Magnetic moments of EuTmCuS3 (Cmcm)

The starting structure is Materials Project mp-12728.

VASP relaxed the atoms and the lattice in PBE+U, with PBE PAW potentials (S, Cu, Eu, Tm_3), a 520 eV cutoff, Gaussian smearing of 0.05 eV, U = 6 eV on Eu f and 6×6×2 k-points along the computed cell's own vectors. The spins are collinear and spin–orbit coupling is left out, so no moment has an orbital part. An atom's moment is the part within a sphere round it, so the atoms' moments needn't add up to the cell's. In a test, a search of spin orders like the one below ended with antiparallel spins for three in four known antiferromagnets, and with parallel ones for seven in eight ferromagnets.

Computing times, on virtual CPUs of a shared Intel Xeon server
Method | k-points | Work | Runs | Total CPU time
PBE+U (VASP) | 6×6×2 | 1 cell of 12 atoms, relaxed | 7 | 24 h
A total includes any relaxation, mostly from another method's geometry, and further runs for band edges, spin states, other properties or references, whose cells and meshes can differ.

The 4f electrons of Tm are frozen in the core, as in Tm³⁺, so no computed moment includes theirs. By Hund's rules the free ion has 7 μB, from spin and orbit together, and a crystal's field can lower that. The PBE+U formation energy is against the pure elements, each relaxed by the same method. It includes the fitted corrections of Wang et al. (2021) that the Materials Project uses: −0.503 eV for each S. In a test on known compounds, such values lay typically 0.05 eV per atom from measured enthalpies, and over 0.18 in one case of ten. It doesn't show whether the crystal is stable against other compounds.

The crystal is orthorhombic (Cmcm). Its 12-atom cell in JSON:
{"lattice_angstrom": [[1.9527, -6.4763, 0.0], [1.9527, 6.4763, 0.0], [0.0, 0.0, 10.1092]], "species": ["S", "S", "S", "S", "S", "S", "Cu", "Cu", "Eu", "Eu", "Tm", "Tm"], "fractional": [[0.0774, 0.9226, 0.25], [0.9226, 0.0774, 0.75], [0.6361, 0.3639, 0.5671], [0.6361, 0.3639, 0.9329], [0.3639, 0.6361, 0.0671], [0.3639, 0.6361, 0.4329], [0.5268, 0.4732, 0.75], [0.4732, 0.5268, 0.25], [0.7498, 0.2502, 0.25], [0.2502, 0.7498, 0.75], [0.0, 0.0, 0.5], [0.0, 0.0, 0.0]]}

Spin moments in μB, without the 4f electrons of Tm, in the same order of atoms:
PBE+U: −0.01 −0.01 −0.02 −0.02 −0.02 −0.02 −0.01 −0.01 6.73 6.73 0.00 0.00

Property | Method and value
Net spin moment of the 12-atom cell, without the 4f electrons of Tm | PBE+U gives 14.00 μB
Formation energy | PBE+U gives −1.933 eV/atom
Volume | PBE+U gives 21.31 Å³ per atom

In PBE+U the state given has parallel spins, and a gap at the computed k-points. Its spins started with sizes of 1 μB on Cu and 7 μB on Eu. The crystal was first relaxed from a start with parallel spins, and two other patterns of signs were then tried at that geometry. The first state is the one given. The nearest other had antiparallel spins that cancel, and lay within 1 meV per atom of Eu of it, above or below. So small a difference leaves the true order open. The relaxation kept the symmetry of the atoms and their starting spins. Any distortions of under 0.02 Å were then averaged out.